Relaxed structures: SiPBr

A uniaxial stress strained SiPBr along [001]. Positive strain is tensile. Indices refer to the conventional cell of the ordered crystal (Ima2). The atoms and the rest of the lattice relaxed, so that the only stress is the imposed one.

SiPBr (Ima2), relaxed in PBE+D3(BJ) (GPAW):
{"group": "Ima2", "cell": {"a": 5.746, "b": 4.905, "c": 11.211}, "sites": [["Br", "4b", 0.25, 0.7324, 0.3812], ["P", "4b", 0.25, 0.2468, 0.6373], ["Si", "4a", 0, 0, 0.7315]]}

SiPBr (Ima2), +1% uniaxial strain along [001], relaxed in PBE+D3(BJ) (GPAW):
{"group": "Ima2", "cell": {"a": 5.751, "b": 4.86, "c": 11.323}, "sites": [["Br", "4b", 0.25, 0.7324, 0.3805], ["P", "4b", 0.25, 0.2479, 0.6379], ["Si", "4a", 0, 0, 0.7316]]}

SiPBr (Ima2), +2% uniaxial strain along [001], relaxed in PBE+D3(BJ) (GPAW):
{"group": "Ima2", "cell": {"a": 5.756, "b": 4.819, "c": 11.435}, "sites": [["Br", "4b", 0.25, 0.7323, 0.3798], ["P", "4b", 0.25, 0.249, 0.6385], ["Si", "4a", 0, 0, 0.7317]]}

SiPBr (Ima2), +3% uniaxial strain along [001], relaxed in PBE+D3(BJ) (GPAW):
{"group": "Ima2", "cell": {"a": 5.761, "b": 4.782, "c": 11.547}, "sites": [["Br", "4b", 0.25, 0.7322, 0.379], ["P", "4b", 0.25, 0.2499, 0.6392], ["Si", "4a", 0, 0, 0.7318]]}

SiPBr (Ima2), +3% uniaxial strain along [001], other dimensions held, relaxed in PBE+D3(BJ) (GPAW):
{"group": "Ima2", "cell": {"a": 5.746, "b": 4.904, "c": 11.547}, "sites": [["Br", "4b", 0.25, 0.7297, 0.3784], ["P", "4b", 0.25, 0.2458, 0.6399], ["Si", "4a", 0, 0, 0.7318]]}
